Relaxed structures: Ba2MgAu6Si

Films of Ba2MgAu6Si were cut with (10-10) or (11-20) faces. Each has the bulk's composition, and bare surfaces. Indices refer to the conventional cell of the ordered crystal (R-3m). The in-plane lattice was held at the bulk's, and all atoms relaxed.

The (10-10) surface of Ba2MgAu6Si (R-3m), 7.8 Å film, relaxed in r2SCAN:
40
Lattice="18.3565 0 0 0 6.7939 0 0 0 20.462" pbc="T T F"
Au 10.063 1.973 6.679
Au 10.063 4.821 6.679
Au 17.075 0 7.188
Ba 7.09 3.397 7.244
Mg 12.272 3.397 7.33
Si 2.865 3.397 7.413
Au 8.439 0 7.566
Ba 17.433 3.397 7.571
Au 3.953 1.462 8.363
Au 14.324 2.038 8.445
Au 14.324 4.756 8.445
Au 3.953 5.332 8.363
Mg 6.157 0 8.913
Ba 11.507 0 9.047
Si 15.541 0 9.086
Au 10.255 3.397 9.186
Ba 1.033 0 9.444
Au 1.922 3.397 9.658
Au 8.093 1.513 9.97
Au 8.093 5.281 9.97
Au 16.383 1.884 10.492
Au 16.383 4.91 10.492
Au 4.197 0 10.804
Ba 5.086 3.397 11.018
Au 14.221 0 11.276
Si 8.935 3.397 11.376
Ba 12.969 3.397 11.415
Mg 18.318 3.397 11.549
Au 10.152 1.359 12.017
Au 10.152 5.435 12.017
Au 2.166 1.935 12.099
Au 2.166 4.859 12.099
Ba 7.043 0 12.891
Au 16.036 3.397 12.896
Si 3.254 0 13.049
Mg 12.204 0 13.132
Ba 17.386 0 13.218
Au 7.4 3.397 13.274
Au 14.413 1.424 13.783
Au 14.413 5.37 13.783

The (10-10) surface of Ba2MgAu6Si (R-3m), 7.8 Å film, relaxed in PBEsol:
40
Lattice="18.1832 0 0 0 6.7378 0 0 0 20.462" pbc="T T F"
Au 9.978 1.971 6.671
Au 9.978 4.767 6.671
Au 16.928 0 7.272
Ba 7.079 3.369 7.274
Mg 12.195 3.369 7.329
Si 2.796 3.369 7.409
Au 8.404 0 7.552
Ba 17.262 3.369 7.66
Au 3.861 1.446 8.377
Au 3.861 5.292 8.377
Au 14.193 2.022 8.522
Au 14.193 4.716 8.522
Mg 6.075 0 8.857
Ba 11.409 0 9.041
Si 15.416 0 9.148
Au 10.145 3.369 9.156
Ba 1.015 0 9.515
Au 1.904 3.369 9.673
Au 8.044 1.467 9.923
Au 8.044 5.27 9.923
Au 16.201 1.901 10.538
Au 16.201 4.836 10.538
Au 4.157 0 10.789
Ba 5.046 3.369 10.947
Au 14.099 0 11.306
Si 8.828 3.369 11.314
Ba 12.836 3.369 11.421
Mg 18.169 3.369 11.605
Au 10.051 1.347 11.94
Au 10.051 5.391 11.94
Au 2.2 1.923 12.085
Au 2.2 4.814 12.085
Ba 6.982 0 12.802
Au 15.84 3.369 12.91
Si 3.265 0 13.053
Mg 12.049 0 13.133
Ba 17.165 0 13.188
Au 7.316 3.369 13.19
Au 14.266 1.398 13.791
Au 14.266 5.34 13.791
